Relaxed structures: YNi5

In YNi5, one Y atom in 6 was replaced by Sr or Hf. All runs used one cell of 36 atoms, in which the atoms and the lattice relaxed.

Sr substituting for Y in YNi5 (P6/mmm), 1 in 6, spin-polarized, relaxed in PBEsol (VASP):
{"group": "P6/mmm", "cell": {"a": 8.371, "c": 7.793}, "sites": [["Ni", "6i", 0, 0.5, 0.2535], ["Ni", "6j", 0, 0.3413, 0], ["Ni", "6k", 0, 0.3302, 0.5], ["Ni", "12o", 0.1687, 0.3374, 0.2496], ["Sr", "1a", 0, 0, 0], ["Y", "1b", 0, 0, 0.5], ["Y", "2c", "1/3", "2/3", 0], ["Y", "2d", "1/3", "2/3", 0.5]]}

Hf substituting for Y in YNi5 (P6/mmm), 1 in 6, spin-polarized, relaxed in PBEsol (VASP):
{"group": "P6/mmm", "cell": {"a": 8.281, "c": 7.8}, "sites": [["Hf", "1a", 0, 0, 0], ["Ni", "6i", 0, 0.5, 0.245], ["Ni", "6j", 0, 0.3211, 0], ["Ni", "6k", 0, 0.3372, 0.5], ["Ni", "12o", 0.1649, 0.3299, 0.2513], ["Y", "1b", 0, 0, 0.5], ["Y", "2c", "1/3", "2/3", 0], ["Y", "2d", "1/3", "2/3", 0.5]]}
